Relaxed structures: Nb3Rh

One point defect at a time was put into Nb3Rh: Nb vacancy; Rh-on-Nb antisite; Rh vacancy. The perfect cell has 32 atoms. Its lattice was held, and the atoms relaxed.

A neutral Nb vacancy in Nb3Rh (Pm-3n), 32-atom cell, relaxed in PBE (GPAW):
{"group": "I-4m2", "cell": {"a": 10.318, "c": 10.318}, "sites": [["Nb", "2a", 0, 0, 0], ["Nb", "2b", 0, 0, 0.5], ["Nb", "2c", 0, 0.5, 0.25], ["Nb", "4e", 0, 0, 0.2507], ["Nb", "4f", 0, 0.5, 0.5168], ["Nb", "16j", 0.125, 0.2511, 0.6274], ["Nb", "16j", 0.1252, 0.2535, 0.1258], ["Rh", "8i", 0, 0.2473, 0.8766], ["Rh", "8i", 0, 0.2503, 0.3771]]}

A neutral Rh-on-Nb antisite in Nb3Rh (Pm-3n), 32-atom cell, relaxed in PBE (GPAW):
{"group": "I-4m2", "cell": {"a": 10.318, "c": 10.318}, "sites": [["Nb", "2a", 0, 0, 0], ["Nb", "2b", 0, 0, 0.5], ["Nb", "2c", 0, 0.5, 0.25], ["Nb", "4e", 0, 0, 0.2508], ["Nb", "4f", 0, 0.5, 0.5043], ["Nb", "16j", 0.1254, 0.2532, 0.6263], ["Nb", "16j", 0.1254, 0.2516, 0.1271], ["Rh", "2d", 0, 0.5, 0.75], ["Rh", "8i", 0, 0.2469, 0.8786], ["Rh", "8i", 0, 0.2507, 0.377]]}

A neutral Rh vacancy in Nb3Rh (Pm-3n), 32-atom cell, relaxed in PBE (GPAW):
{"group": "Im-3", "cell": {"a": 10.318}, "sites": [["Nb", "24g", 0, 0.2492, 0.1256], ["Nb", "24g", 0, 0.2516, 0.3751], ["Rh", "6b", 0, 0, 0.5], ["Rh", "8c", 0.25, 0.25, 0.25]]}
